Relaxed structures: BaPd2InGe

Films of BaPd2InGe with (100) faces were cut to different thicknesses. Each has the bulk's composition, and bare surfaces. Indices refer to the conventional cell of the ordered crystal (P4/nmm). The in-plane lattice was held at the bulk's, and all atoms relaxed.

BaPd2InGe (P4/nmm), relaxed in PBEsol:
{"group": "P4/nmm", "origin": 2, "cell": {"a": 4.483, "c": 10.894}, "sites": [["Ba", "2c", 0.25, 0.25, 0.7636], ["Ge", "2c", 0.25, 0.25, 0.11], ["In", "2b", 0.25, 0.75, 0.5], ["Pd", "2a", 0.25, 0.75, 0], ["Pd", "2c", 0.25, 0.25, 0.3466]]}

BaPd2InGe (P4/nmm), relaxed in r2SCAN+D3(BJ)-ATM:
{"group": "P4/nmm", "origin": 2, "cell": {"a": 4.523, "c": 10.928}, "sites": [["Ba", "2c", 0.25, 0.25, 0.764], ["Ge", "2c", 0.25, 0.25, 0.1084], ["In", "2b", 0.25, 0.75, 0.5], ["Pd", "2a", 0.25, 0.75, 0], ["Pd", "2c", 0.25, 0.25, 0.3475]]}

The (100) surface of BaPd2InGe (P4/nmm), 4.5 Å film, relaxed in r2SCAN:
10
Lattice="4.5438 0 0 0 10.9673 0 0 0 15.2418" pbc="T T F"
Ba 2.272 2.379 6.292
Ge 2.272 9.733 6.48
In 0 5.808 6.596
Pd 0 10.689 6.796
Pd 2.272 7.292 6.885
Pd 2.272 0.278 8.446
Pd 0 3.675 8.357
In 2.272 5.159 8.646
Ge 0 1.234 8.762
Ba 0 8.589 8.95

The (100) surface of BaPd2InGe (P4/nmm), 4.5 Å film, relaxed in PBEsol:
10
Lattice="4.4828 0 0 0 10.8954 0 0 0 15.2418" pbc="T T F"
Ba 2.241 2.348 6.324
Ge 2.241 9.667 6.461
In 0 5.781 6.596
Pd 0 10.638 6.793
Pd 2.241 7.257 6.917
Pd 0 3.638 8.325
Pd 2.241 0.258 8.449
In 2.241 5.114 8.646
Ge 0 1.228 8.781
Ba 0 8.547 8.918

The (100) surface of BaPd2InGe (P4/nmm), 4.5 Å film, relaxed in r2SCAN+D3(BJ)-ATM:
10
Lattice="4.5226 0 0 0 10.9293 0 0 0 15.2418" pbc="T T F"
Ba 2.261 2.375 6.292
Ge 2.261 9.703 6.47
In 0 5.777 6.589
Pd 0 10.66 6.793
Pd 2.261 7.266 6.872
Pd 2.261 0.27 8.449
Pd 0 3.663 8.369
In 2.261 5.152 8.653
Ge 0 1.227 8.772
Ba 0 8.555 8.95

The (100) surface of BaPd2InGe (P4/nmm), 6.7 Å film, relaxed in r2SCAN:
15
Lattice="4.5438 0 0 0 10.9673 0 0 0 17.4835" pbc="T T F"
Ba 2.272 2.498 6.398
In 0 5.551 6.473
Ge 2.272 9.789 6.498
Pd 2.272 7.238 6.563
Pd 0 10.799 6.813
Pd 2.272 0.065 8.742
Ge 0 1.334 8.742
Pd 0 3.835 8.742
In 2.272 5.497 8.742
Ba 0 8.328 8.742
Pd 0 10.799 10.671
Pd 2.272 7.238 10.92
In 0 5.551 11.011
Ge 2.272 9.789 10.986
Ba 2.272 2.498 11.086

The (100) surface of BaPd2InGe (P4/nmm), 6.7 Å film, relaxed in PBEsol:
15
Lattice="4.4828 0 0 0 10.8954 0 0 0 17.4835" pbc="T T F"
Ba 2.241 2.491 6.457
In 0 5.526 6.474
Ge 2.241 9.703 6.519
Pd 2.241 7.188 6.575
Pd 0 10.725 6.833
Pd 2.241 0.067 8.742
Ge 0 1.339 8.742
Pd 0 3.817 8.742
In 2.241 5.464 8.742
Ba 0 8.261 8.742
Pd 0 10.725 10.65
Pd 2.241 7.188 10.908
Ba 2.241 2.491 11.026
In 0 5.526 11.01
Ge 2.241 9.703 10.965

The (100) surface of BaPd2InGe (P4/nmm), 6.7 Å film, relaxed in r2SCAN+D3(BJ)-ATM:
15
Lattice="4.5226 0 0 0 10.9293 0 0 0 17.4835" pbc="T T F"
Ba 2.261 2.49 6.391
In 0 5.528 6.472
Ge 2.261 9.754 6.495
Pd 2.261 7.212 6.563
Pd 0 10.765 6.814
Pd 2.261 0.064 8.742
Ge 0 1.335 8.742
Pd 0 3.823 8.742
In 2.261 5.476 8.742
Ba 0 8.297 8.742
Pd 0 10.765 10.67
Pd 2.261 7.212 10.92
In 0 5.528 11.012
Ge 2.261 9.754 10.988
Ba 2.261 2.49 11.093

The (100) surface of BaPd2InGe (P4/nmm), 9.0 Å film, relaxed in r2SCAN:
20
Lattice="4.5438 0 0 0 10.9673 0 0 0 19.7253" pbc="T T F"
Ba 2.272 2.386 6.361
In 0 5.571 6.439
Ge 2.272 9.75 6.478
Pd 2.272 7.205 6.611
Pd 0 10.771 6.811
Pd 0 3.808 8.612
In 2.272 5.426 8.713
Pd 2.272 10.966 8.716
Ge 0 1.249 8.784
Ba 0 8.316 8.767
Ge 2.272 9.718 10.941
Pd 0 0.001 11.009
Ba 2.272 2.651 10.958
In 0 5.541 11.013
Pd 2.272 7.159 11.114
Pd 2.272 0.197 12.915
Pd 0 3.763 13.114
Ge 0 1.218 13.247
In 2.272 5.396 13.287
Ba 0 8.581 13.364

The (100) surface of BaPd2InGe (P4/nmm), 9.0 Å film, relaxed in PBEsol:
20
Lattice="4.4828 0 0 0 10.8954 0 0 0 19.7253" pbc="T T F"
Ba 2.241 2.389 6.443
In 0 5.55 6.452
Ge 2.241 9.678 6.539
Pd 2.241 7.165 6.611
Pd 0 10.725 6.877
Pd 0 3.807 8.626
In 2.241 5.419 8.737
Pd 2.241 0.021 8.765
Ge 0 1.299 8.823
Ba 0 8.247 8.752
Ge 2.241 9.597 10.903
Ba 2.241 2.648 10.973
In 0 5.477 10.988
Pd 0 10.874 10.96
Pd 2.241 7.089 11.099
Pd 2.241 0.171 12.848
Pd 0 3.73 13.114
Ge 0 1.218 13.186
In 2.241 5.345 13.274
Ba 0 8.506 13.282

The (100) surface of BaPd2InGe (P4/nmm), 9.0 Å film, relaxed in r2SCAN+D3(BJ)-ATM:
20
Lattice="4.5226 0 0 0 10.9293 0 0 0 19.7253" pbc="T T F"
Ba 2.261 2.385 6.361
In 0 5.543 6.438
Ge 2.261 9.718 6.488
Pd 2.261 7.179 6.61
Pd 0 10.744 6.823
Pd 0 3.799 8.626
Pd 2.261 0.002 8.731
In 2.261 5.41 8.717
Ge 0 1.26 8.792
Ba 0 8.283 8.761
Ge 2.261 9.669 10.934
Ba 2.261 2.647 10.964
In 0 5.519 11.008
Pd 0 10.927 10.995
Pd 2.261 7.13 11.099
Pd 2.261 0.186 12.903
Pd 0 3.751 13.115
Ge 0 1.212 13.238
In 2.261 5.386 13.288
Ba 0 8.544 13.364
